CrMoAl8 (C2/m)

CrMoAl8 was built from CrMnB8 (C2/m; itself made from MnB4 by substitution) by replacing Mn by Mo, then replacing B by Al.

Structure relaxed by PBEsol in the program GPAW. Also run on that structure: MS2 (VASP). Relaxed separately: the machine-learned potential PET-OMat-S.

Computing times, on virtual CPUs of a shared server
Method | k-points | One run
PBEsol (GPAW) | 9×9×3 | 3.1 min on 8 CPUs
MS2 (VASP) | 9×9×3 | not given
PET-OMat-S | n/a | under 1 s on 1 CPU
One run is the wall time to compute the 10-atom cell from scratch, at fixed geometry with those k-points, plus any analysis of its bands, orbitals and charges, which differs between methods.

An atom moved by 1.6 Å as the cell relaxed, so its bonds may not be those that it was built with. The density of states is a broadened average over interpolated bands, and can be 20% or more from the value at the Fermi level itself. The spins were started parallel, and another order may lie lower.

The crystal is monoclinic (C2/m). Its primitive cell in extended XYZ format, in Å:
10
Lattice="-0.432 4.6041 -1.757 -0.432 4.6041 1.757 9.0754 0.4945 0" pbc="T T T"
Al 5.516 8.68 0
Al 7.925 3.184 0
Al 6.724 5.839 0
Al 5.223 2.107 0
Al 1.487 3.863 0
Al 2.988 7.595 0
Al 2.695 1.023 0
Al 0.286 6.519 0
Cr 4.106 4.851 0
Mo 0 0 0

Property | PBEsol | PET-OMat-S | MS2
Formation energy (eV/atom) | −0.135 | −0.164 | n/a
Spin moment per atom (μB) | 0.07 | n/a | 0.10
Volume per atom (Å³) | 14.76 | 15.03 | n/a
Bulk modulus (GPa) | n/a | 110 | n/a
Density of states at E_F (states/eV per atom) | 0.41 | n/a | 0.33

It has no band gap in PBEsol.

At 0 K, PET-OMat-S finds no imaginary vibration in a supercell of 40 atoms.